Relaxed structures: LaPtGaSi

In LaPtGaSi, every Pt atom was replaced by Co, Ni, Pd or Ir. Each began in the structure of LaPtGaSi, and the atoms and the lattice relaxed within its symmetry.

LaPtGaSi (Cmcm), relaxed in PBEsol (our DFT code):
{"group": "Cmcm", "cell": {"a": 4.327, "b": 17.209, "c": 4.312}, "sites": [["Ga", "4c", 0, 0.4621, 0.25], ["La", "4c", 0, 0.1119, 0.25], ["Pt", "4c", 0, 0.3158, 0.25], ["Si", "4c", 0, 0.2498, 0.75]]}

LaPtGaSi (Cmcm), relaxed in LDA (VASP):
{"group": "Cmcm", "cell": {"a": 4.306, "b": 17.087, "c": 4.285}, "sites": [["Ga", "4c", 0, 0.4625, 0.25], ["La", "4c", 0, 0.1114, 0.25], ["Pt", "4c", 0, 0.3164, 0.25], ["Si", "4c", 0, 0.2498, 0.75]]}

LaPtGaSi (Cmcm), relaxed in mBEEF (VASP):
{"group": "Cmcm", "cell": {"a": 4.322, "b": 17.274, "c": 4.306}, "sites": [["Ga", "4c", 0, 0.4622, 0.25], ["La", "4c", 0, 0.113, 0.25], ["Pt", "4c", 0, 0.3156, 0.25], ["Si", "4c", 0, 0.2498, 0.75]]}

LaPtGaSi (Cmcm), relaxed in rev-vdW-DF2 (CP2K):
{"group": "Cmcm", "cell": {"a": 4.379, "b": 17.332, "c": 4.365}, "sites": [["Ga", "4c", 0, 0.4626, 0.25], ["La", "4c", 0, 0.1112, 0.25], ["Pt", "4c", 0, 0.3153, 0.25], ["Si", "4c", 0, 0.2498, 0.75]]}

LaCoGaSi (Cmcm), relaxed in r2SCAN (our DFT code):
{"group": "Cmcm", "cell": {"a": 4.202, "b": 17.112, "c": 4.168}, "sites": [["Co", "4c", 0, 0.3145, 0.25], ["Ga", "4c", 0, 0.4565, 0.25], ["La", "4c", 0, 0.1142, 0.25], ["Si", "4c", 0, 0.2497, 0.75]]}

LaCoGaSi (Cmcm), relaxed in HSE06 (our DFT code):
{"group": "Cmcm", "cell": {"a": 4.161, "b": 17.097, "c": 4.193}, "sites": [["Co", "4c", 0, 0.3131, 0.75], ["Ga", "4c", 0, 0.4555, 0.75], ["La", "4c", 0, 0.1158, 0.75], ["Si", "4c", 0, 0.2498, 0.25]]}

LaNiGaSi (Cmcm), relaxed in r2SCAN (our DFT code):
{"group": "Cmcm", "cell": {"a": 4.211, "b": 17.066, "c": 4.199}, "sites": [["Ga", "4c", 0, 0.4583, 0.25], ["La", "4c", 0, 0.1137, 0.25], ["Ni", "4c", 0, 0.3136, 0.25], ["Si", "4c", 0, 0.2498, 0.75]]}

LaNiGaSi (Cmcm), relaxed in HSE06 (our DFT code):
{"group": "Cmcm", "cell": {"a": 4.16, "b": 17.153, "c": 4.22}, "sites": [["Ga", "4c", 0, 0.458, 0.75], ["La", "4c", 0, 0.1148, 0.75], ["Ni", "4c", 0, 0.3127, 0.75], ["Si", "4c", 0, 0.2499, 0.25]]}

LaPdGaSi (Cmcm), relaxed in r2SCAN (our DFT code):
{"group": "Cmcm", "cell": {"a": 4.374, "b": 17.406, "c": 4.33}, "sites": [["Ga", "4c", 0, 0.4623, 0.25], ["La", "4c", 0, 0.1116, 0.25], ["Pd", "4c", 0, 0.3154, 0.25], ["Si", "4c", 0, 0.2496, 0.75]]}

LaPdGaSi (Cmcm), relaxed in HSE06 (our DFT code):
{"group": "Cmcm", "cell": {"a": 4.339, "b": 17.462, "c": 4.327}, "sites": [["Ga", "4c", 0, 0.4623, 0.25], ["La", "4c", 0, 0.1122, 0.25], ["Pd", "4c", 0, 0.3152, 0.25], ["Si", "4c", 0, 0.2498, 0.75]]}

LaIrGaSi (Cmcm), relaxed in LDA (VASP):
{"group": "Cmcm", "cell": {"a": 4.266, "b": 17.299, "c": 4.219}, "sites": [["Ga", "4c", 0, 0.4613, 0.25], ["Ir", "4c", 0, 0.3179, 0.25], ["La", "4c", 0, 0.1121, 0.25], ["Si", "4c", 0, 0.2494, 0.75]]}

LaIrGaSi (Cmcm), relaxed in r2SCAN (our DFT code):
{"group": "Cmcm", "cell": {"a": 4.356, "b": 17.462, "c": 4.261}, "sites": [["Ga", "4c", 0, 0.4603, 0.25], ["Ir", "4c", 0, 0.3164, 0.25], ["La", "4c", 0, 0.1121, 0.25], ["Si", "4c", 0, 0.249, 0.75]]}

LaIrGaSi (Cmcm), relaxed in mBEEF (VASP):
{"group": "Cmcm", "cell": {"a": 4.268, "b": 17.404, "c": 4.257}, "sites": [["Ga", "4c", 0, 0.4613, 0.25], ["Ir", "4c", 0, 0.3173, 0.25], ["La", "4c", 0, 0.1142, 0.25], ["Si", "4c", 0, 0.2498, 0.75]]}

LaIrGaSi (Cmcm), relaxed in HSE06 (our DFT code):
{"group": "Cmcm", "cell": {"a": 4.349, "b": 17.349, "c": 4.295}, "sites": [["Ga", "4c", 0, 0.4592, 0.25], ["Ir", "4c", 0, 0.315, 0.25], ["La", "4c", 0, 0.1141, 0.25], ["Si", "4c", 0, 0.2494, 0.75]]}

LaIrGaSi (Cmcm), relaxed in rev-vdW-DF2 (CP2K):
{"group": "Cmcm", "cell": {"a": 4.349, "b": 17.478, "c": 4.301}, "sites": [["Ga", "4c", 0, 0.4602, 0.25], ["Ir", "4c", 0, 0.3163, 0.25], ["La", "4c", 0, 0.1121, 0.25], ["Si", "4c", 0, 0.2492, 0.75]]}

LaCoGaSi (Cmcm), held on the lattice of LaPtGaSi, relaxed in PBEsol (our DFT code):
{"group": "Cmcm", "cell": {"a": 4.327, "b": 17.209, "c": 4.312}, "sites": [["Co", "4c", 0, 0.3116, 0.25], ["Ga", "4c", 0, 0.4535, 0.25], ["La", "4c", 0, 0.1166, 0.25], ["Si", "4c", 0, 0.2495, 0.75]]}

LaCoGaSi (Cmcm), held on the lattice of LaPtGaSi, relaxed in r2SCAN (our DFT code):
{"group": "Cmcm", "cell": {"a": 4.376, "b": 17.335, "c": 4.335}, "sites": [["Co", "4c", 0, 0.3115, 0.25], ["Ga", "4c", 0, 0.4541, 0.25], ["La", "4c", 0, 0.116, 0.25], ["Si", "4c", 0, 0.2496, 0.75]]}

LaCoGaSi (Cmcm), held on the lattice of LaPtGaSi, relaxed in HSE06 (our DFT code):
{"group": "Cmcm", "cell": {"a": 4.337, "b": 17.388, "c": 4.337}, "sites": [["Co", "4c", 0, 0.3099, 0.75], ["Ga", "4c", 0, 0.4527, 0.75], ["La", "4c", 0, 0.1181, 0.75], ["Si", "4c", 0, 0.2496, 0.25]]}
